Relaxed structures: LaRh2Cu4

In LaRh2Cu4, every Cu atom was replaced by Li, Zn or Pd. Each began in the structure of LaRh2Cu4, and the atoms and the lattice relaxed within its symmetry.

LaRh2Cu4 (I4/mmm), relaxed in r2SCAN-L (VASP):
{"group": "I4/mmm", "cell": {"a": 6.436, "c": 5.224}, "sites": [["Cu", "8h", 0.1911, 0.1911, 0.5], ["La", "2a", 0, 0, 0], ["Rh", "4d", 0, 0.5, 0.25]]}

LaRh2Li4 (I4/mmm), unstable to distortion according to a learned potential, relaxed in PBEsol (our DFT code):
{"group": "I4/mmm", "cell": {"a": 6.422, "c": 5.289}, "sites": [["La", "2a", 0, 0, 0], ["Li", "8h", 0.1922, 0.1922, 0.5], ["Rh", "4d", 0, 0.5, 0.25]]}

LaRh2Li4 (I4/mmm), unstable to distortion according to a learned potential, relaxed in r2SCAN+SOC (our DFT code):
{"group": "I4/mmm", "cell": {"a": 6.52, "c": 5.299}, "sites": [["La", "2a", 0, 0, 0], ["Li", "8h", 0.1927, 0.1927, 0.5], ["Rh", "4d", 0, 0.5, 0.25]]}

LaRh2Li4 (I4/mmm), unstable to distortion according to a learned potential, relaxed in HSE06 (our DFT code):
{"group": "I4/mmm", "cell": {"a": 6.321, "c": 5.549}, "sites": [["La", "2a", 0, 0, 0], ["Li", "8h", 0.1926, 0.1926, 0.5], ["Rh", "4d", 0, 0.5, 0.25]]}

LaRh2Zn4 (I4/mmm), relaxed in PBEsol (our DFT code):
{"group": "I4/mmm", "cell": {"a": 6.45, "c": 5.366}, "sites": [["La", "2a", 0, 0, 0], ["Rh", "4d", 0, 0.5, 0.25], ["Zn", "8h", 0.1902, 0.1902, 0.5]]}

LaRh2Zn4 (I4/mmm), relaxed in r2SCAN+SOC (our DFT code):
{"group": "I4/mmm", "cell": {"a": 6.495, "c": 5.414}, "sites": [["La", "2a", 0, 0, 0], ["Rh", "4d", 0, 0.5, 0.25], ["Zn", "8h", 0.1897, 0.1897, 0.5]]}

LaRh2Zn4 (I4/mmm), relaxed in HSE06 (our DFT code):
{"group": "I4/mmm", "cell": {"a": 6.512, "c": 5.452}, "sites": [["La", "2a", 0, 0, 0], ["Rh", "4d", 0, 0.5, 0.25], ["Zn", "8h", 0.1909, 0.1909, 0.5]]}

LaRh2Pd4 (I4/mmm), relaxed in PBEsol (our DFT code):
{"group": "I4/mmm", "cell": {"a": 6.676, "c": 5.214}, "sites": [["La", "2a", 0, 0, 0], ["Pd", "8h", 0.2021, 0.2021, 0.5], ["Rh", "4d", 0, 0.5, 0.25]]}

LaRh2Pd4 (I4/mmm), relaxed in r2SCAN-L (VASP):
{"group": "I4/mmm", "cell": {"a": 6.789, "c": 5.284}, "sites": [["La", "2a", 0, 0, 0], ["Pd", "8h", 0.2026, 0.2026, 0.5], ["Rh", "4d", 0, 0.5, 0.25]]}

LaRh2Pd4 (I4/mmm), relaxed in r2SCAN+SOC (our DFT code):
{"group": "I4/mmm", "cell": {"a": 6.742, "c": 5.251}, "sites": [["La", "2a", 0, 0, 0], ["Pd", "8h", 0.2028, 0.2028, 0.5], ["Rh", "4d", 0, 0.5, 0.25]]}

LaRh2Pd4 (I4/mmm), relaxed in HSE06 (our DFT code):
{"group": "I4/mmm", "cell": {"a": 6.75, "c": 5.219}, "sites": [["La", "2a", 0, 0, 0], ["Pd", "8h", 0.2052, 0.2052, 0.5], ["Rh", "4d", 0, 0.5, 0.25]]}

LaRh2Zn4 (I4/mmm), held on the lattice of LaRh2Cu4, relaxed in r2SCAN (our DFT code):
{"group": "I4/mmm", "cell": {"a": 6.386, "c": 5.199}, "sites": [["La", "2a", 0, 0, 0], ["Rh", "4d", 0, 0.5, 0.25], ["Zn", "8h", 0.1903, 0.1903, 0.5]]}

LaRh2Zn4 (I4/mmm), held on the lattice of LaRh2Cu4, relaxed in PBEsol (our DFT code):
{"group": "I4/mmm", "cell": {"a": 6.347, "c": 5.148}, "sites": [["La", "2a", 0, 0, 0], ["Rh", "4d", 0, 0.5, 0.25], ["Zn", "8h", 0.1906, 0.1906, 0.5]]}

LaRh2Zn4 (I4/mmm), held on the lattice of LaRh2Cu4, relaxed in r2SCAN+SOC (our DFT code):
{"group": "I4/mmm", "cell": {"a": 6.391, "c": 5.193}, "sites": [["La", "2a", 0, 0, 0], ["Rh", "4d", 0, 0.5, 0.25], ["Zn", "8h", 0.1903, 0.1903, 0.5]]}

LaRh2Zn4 (I4/mmm), held on the lattice of LaRh2Cu4, relaxed in HSE06 (our DFT code):
{"group": "I4/mmm", "cell": {"a": 6.425, "c": 5.212}, "sites": [["La", "2a", 0, 0, 0], ["Rh", "4d", 0, 0.5, 0.25], ["Zn", "8h", 0.1913, 0.1913, 0.5]]}
